Relaxed structures: WTeO6

One point defect at a time was put into strained WTeO6: W-on-Te antisite; W vacancy. The perfect cell has 32 atoms. Its lattice was held, and the atoms relaxed.

A neutral W-on-Te antisite in WTeO6 (R-3), under +1% of biaxial strain in the (0001) plane (on the ordered crystal's own axes), 32-atom cell, relaxed in PBE (VASP):
{"group": "R-3", "cell": {"a": 10.446, "c": 13.19}, "sites": [["O", "18f", 0.0001, 0.2049, 0.749], ["O", "18f", 0.0007, 0.2954, 0.2498], ["O", "18f", 0.0383, 0.8719, 0.9172], ["O", "18f", 0.0442, 0.1668, 0.4166], ["Te", "9d", 0, 0.5, 0.5], ["W", "3a", 0, 0, 0], ["W", "3b", 0, 0, 0.5], ["W", "9e", 0, 0.5, 0]]}

A neutral W vacancy in WTeO6 (R-3), under +1% of biaxial strain in the (0001) plane (on the ordered crystal's own axes), 32-atom cell, spin-polarized, relaxed in PBE (VASP):
{"group": "R-3", "cell": {"a": 10.446, "c": 13.19}, "sites": [["O", "18f", 0.0063, 0.2127, 0.7423], ["O", "18f", 0.0099, 0.2956, 0.2426], ["O", "18f", 0.034, 0.1661, 0.4154], ["O", "18f", 0.0555, 0.8936, 0.9185], ["Te", "3b", 0, 0, 0.5], ["Te", "9d", 0, 0.5, 0.5], ["W", "9e", 0, 0.5, 0]]}
